Relaxed structures: SrPb3

Biaxial strain was applied to SrPb3 in the (111) plane. Positive strain is tensile. The atoms and the rest of the lattice relaxed, so that the only stress is the imposed one.

SrPb3 (Pm-3m), unstable to distortion according to a learned potential, relaxed in LDA (Quantum ESPRESSO):
{"group": "Pm-3m", "cell": {"a": 4.876}, "sites": [["Pb", "3c", 0, 0.5, 0.5], ["Sr", "1a", 0, 0, 0]]}

SrPb3 (Pm-3m), unstable to distortion according to a learned potential, relaxed in SCAN (VASP):
{"group": "Pm-3m", "cell": {"a": 4.984}, "sites": [["Pb", "3c", 0, 0.5, 0.5], ["Sr", "1a", 0, 0, 0]]}

SrPb3 (Pm-3m), +1% biaxial strain in the (111) plane, relaxed in r2SCAN (VASP):
{"group": "R-3m", "cell": {"a": 7.156, "c": 8.621}, "sites": [["Pb", "9e", 0, 0.5, 0], ["Sr", "3a", 0, 0, 0]]}

SrPb3 (Pm-3m), +1% biaxial strain in the (111) plane, relaxed in PBEsol (GPAW):
{"group": "R-3m", "cell": {"a": 7.052, "c": 8.498}, "sites": [["Pb", "9e", 0, 0.5, 0], ["Sr", "3a", 0, 0, 0]]}

SrPb3 (Pm-3m), +1% biaxial strain in the (111) plane, relaxed in SCAN (VASP):
{"group": "R-3m", "cell": {"a": 7.119, "c": 8.578}, "sites": [["Pb", "9e", 0, 0.5, 0], ["Sr", "3a", 0, 0, 0]]}

SrPb3 (Pm-3m), +2% biaxial strain in the (111) plane, relaxed in r2SCAN (VASP):
{"group": "R-3m", "cell": {"a": 7.227, "c": 8.564}, "sites": [["Pb", "9e", 0, 0.5, 0], ["Sr", "3a", 0, 0, 0]]}

SrPb3 (Pm-3m), +2% biaxial strain in the (111) plane, relaxed in PBEsol (GPAW):
{"group": "R-3m", "cell": {"a": 7.122, "c": 8.441}, "sites": [["Pb", "9e", 0, 0.5, 0], ["Sr", "3a", 0, 0, 0]]}

SrPb3 (Pm-3m), +2% biaxial strain in the (111) plane, relaxed in SCAN (VASP):
{"group": "R-3m", "cell": {"a": 7.19, "c": 8.518}, "sites": [["Pb", "9e", 0, 0.5, 0], ["Sr", "3a", 0, 0, 0]]}

SrPb3 (Pm-3m), +3% biaxial strain in the (111) plane, relaxed in r2SCAN (VASP):
{"group": "R-3m", "cell": {"a": 7.298, "c": 8.499}, "sites": [["Pb", "9e", 0, 0.5, 0], ["Sr", "3a", 0, 0, 0]]}

SrPb3 (Pm-3m), +3% biaxial strain in the (111) plane, relaxed in PBEsol (GPAW):
{"group": "R-3m", "cell": {"a": 7.192, "c": 8.381}, "sites": [["Pb", "9e", 0, 0.5, 0], ["Sr", "3a", 0, 0, 0]]}

SrPb3 (Pm-3m), +3% biaxial strain in the (111) plane, relaxed in LDA (Quantum ESPRESSO):
{"group": "R-3m", "cell": {"a": 7.103, "c": 8.273}, "sites": [["Pb", "9e", 0, 0.5, 0], ["Sr", "3a", 0, 0, 0]]}

SrPb3 (Pm-3m), +3% biaxial strain in the (111) plane, relaxed in SCAN (VASP):
{"group": "R-3m", "cell": {"a": 7.26, "c": 8.454}, "sites": [["Pb", "9e", 0, 0.5, 0], ["Sr", "3a", 0, 0, 0]]}

SrPb3 (Pm-3m), +3% biaxial strain in the (111) plane, other dimensions held, relaxed in r2SCAN (VASP):
{"group": "R-3m", "cell": {"a": 7.298, "c": 8.677}, "sites": [["Pb", "9e", 0, 0.5, 0], ["Sr", "3a", 0, 0, 0]]}

SrPb3 (Pm-3m), +3% biaxial strain in the (111) plane, other dimensions held, relaxed in PBEsol (GPAW):
{"group": "R-3m", "cell": {"a": 7.192, "c": 8.551}, "sites": [["Pb", "9e", 0, 0.5, 0], ["Sr", "3a", 0, 0, 0]]}

SrPb3 (Pm-3m), +3% biaxial strain in the (111) plane, other dimensions held, relaxed in SCAN (VASP):
{"group": "R-3m", "cell": {"a": 7.26, "c": 8.633}, "sites": [["Pb", "9e", 0, 0.5, 0], ["Sr", "3a", 0, 0, 0]]}
